Computed properties of CaTl2Cl4 (C2/m)

CaTl2Cl4 was derived from CaTl2I4 (C2/m) by replacing I by Cl.

Structure relaxed by PBEsol in our DFT code. Also run on that structure: the hybrid HSE06 (VASP). Relaxed separately: the machine-learned potential SevenNet-l3i5 and r2SCAN (our DFT code).

Computing times, on virtual CPUs of a shared AMD EPYC server
Method | k-points | One run
PBEsol (our DFT code) | 7×7×4 | 42 s on 1 CPU
r2SCAN (our DFT code) | 7×7×4 | 33 s on 1 CPU
HSE06 (VASP) | 4×4×2 | not given
HSE06+BSE (VASP) | 6×6×3 | not given
SevenNet-l3i5 | n/a | under 1 s on 1 CPU
One run is the wall time to compute the 7-atom cell from scratch, at fixed geometry with those k-points, plus any analysis of its bands, orbitals and charges, which differs between methods. The time of a method with +BSE in its name includes its semilocal bands and screening, but not the run whose gap it borrows.

Spin-orbit coupling is left out of the properties listed below, though the crystal holds Tl.

The crystal is monoclinic (C2/m). Its primitive cell in extended XYZ format, in Å:
7
Lattice="-4.0333 0 0 2.0166 3.145 -5.832 0 -8.5943 -0.1476" pbc="T T T"
Ca 0 0 0
Cl -2.017 -2.827 -5.421
Cl 0 -2.622 -0.559
Cl -2.017 0.447 -1.791
Cl 0 -5.896 -4.189
Tl -2.017 -4.975 -1.756
Tl 0 -0.474 -4.223

Ca has 6 Cl at 2.68 to 2.73 Å.

Property | PBEsol | HSE06 | SevenNet-l3i5 | r2SCAN
Band gap (eV) | 3.41 | 4.46 | n/a | 3.97
Formation energy (eV/atom) | −1.618 | n/a | −1.647 | −1.855
Volume per atom (Å³) | 29.15 | n/a | 31.97 | 30.05
Mean static permittivity | 13.5 | n/a | n/a | 13.3
Bulk modulus (GPa) | 13 | n/a | 13 | 14
Harmonic-mean electron mass (m_e) | 0.581 | n/a | n/a | 0.592
Harmonic-mean hole mass (m_e) | 1.06 | n/a | n/a | 1.15
Long-wavelength refractive index | 1.94 | n/a | n/a | 1.85
Shear modulus (GPa) | 8 | n/a | 6 | 9
Debye temperature from elasticity (K) | 141 | n/a | 127 | 148
Highest TO phonon at Γ (cm⁻¹) | 236 | n/a | 216 | 238

In PBEsol the gap is indirect; the valence edge is mainly Cl p and Tl s; the conduction edge is mainly Tl p. Excitons were added by the Bethe-Salpeter equation (HSE06+BSE, in VASP), on r2SCAN bands moved rigidly to the gap of HSE06. In tests, such excitons' binding energies lay 10 to 90% above those of published calculations. The ions are held still. In a polar crystal their screening weakens the real binding, at times severalfold if it is well under 1 eV. The equation's k-mesh and limited bands can put its refractive index 5% off, or 10% near the absorption edge. HSE06's gap is often 1 to 3 eV too narrow in a wide-gap crystal, and about 1 eV in a thin film, which puts the excitons too low by as much, and an index up to 15% too high. In HSE06+BSE, the lowest direct exciton's binding energy is 0.67 eV and the mean refractive index at 589 nm is 2.14. The binding energy counts from the smallest direct gap, and that exciton is dark or weak.

At 0 K, PBEsol finds no imaginary vibration at the zone centre.